Y5LuRu4Ni2 (I4/mmm)

This crystal was built from Y3Ru2Ni (P4/mmm) by replacing 16.7% of the Y by Lu in an ordered pattern.

The geometry is from r2SCAN (500 eV cutoff) under symmetry constraints. Values from the hybrid HSE06, PBEsol and the machine-learned potential PET-OMat-S follow a separate relaxation.

Computing times, on virtual CPUs of a shared AMD EPYC server
Method | k-points | One run
r2SCAN | 7×7×7 | 1.9 min on 1 CPU
PBEsol | 7×7×7 | 65 s on 1 CPU
HSE06 | 7×7×7 | 69 s on 16 CPUs
HISS | 7×7×7 | 62 s on 16 CPUs
PET-OMat-S | n/a | under 1 s on 1 CPU
One run is the wall time to compute the 12-atom cell from scratch, at fixed geometry with those k-points, plus any analysis of its bands, orbitals and charges, which differs between methods.

The properties listed below are for a state with no moment on Ni. HSE06 tends to make a metal's bands too wide and its moments too large, so a GGA is often nearer to measurement. The density of states is a broadened average over interpolated bands, and can be 20% or more from the value at the Fermi level itself.

Property | r2SCAN | HSE06 | PBEsol | PET-OMat-S
Formation energy (eV/atom) | −0.382 | −0.480 | −0.330 | −0.359
Volume per atom (Å³) | 19.17 | 19.16 | 18.58 | 19.34
Bulk modulus (GPa) | 110 | n/a | 115 | 100
Density of states within 0.4 eV of E_F (states/eV per atom) | 0.50 | 0.37 | 0.55 | n/a
Shear modulus (GPa) | 50 | n/a | 51 | 40
Debye temperature from elasticity (K) | 307 | n/a | 307 | 276

It has no band gap in r2SCAN. It has none in HSE06 or HISS either.

At 0 K, PBEsol finds no imaginary vibration at the zone centre.

The crystal is tetragonal (I4/mmm). Its primitive cell in fractional coordinates:
a, b, c = 4.796, 4.796, 10.556 Å; α, β, γ = 103.13°, 103.13°, 90°
Ni 0.25 0.75 0.5
Ni 0.75 0.25 0.5
Lu 0 0 0
Y 0.5 0.5 0
Y 0.1653 0.1653 0.3306
Y 0.6662 0.6662 0.3325
Y 0.3338 0.3338 0.6675
Y 0.8347 0.8347 0.6694
Ru 0.0849 0.5849 0.1698
Ru 0.5849 0.0849 0.1698
Ru 0.4151 0.9151 0.8302
Ru 0.9151 0.4151 0.8302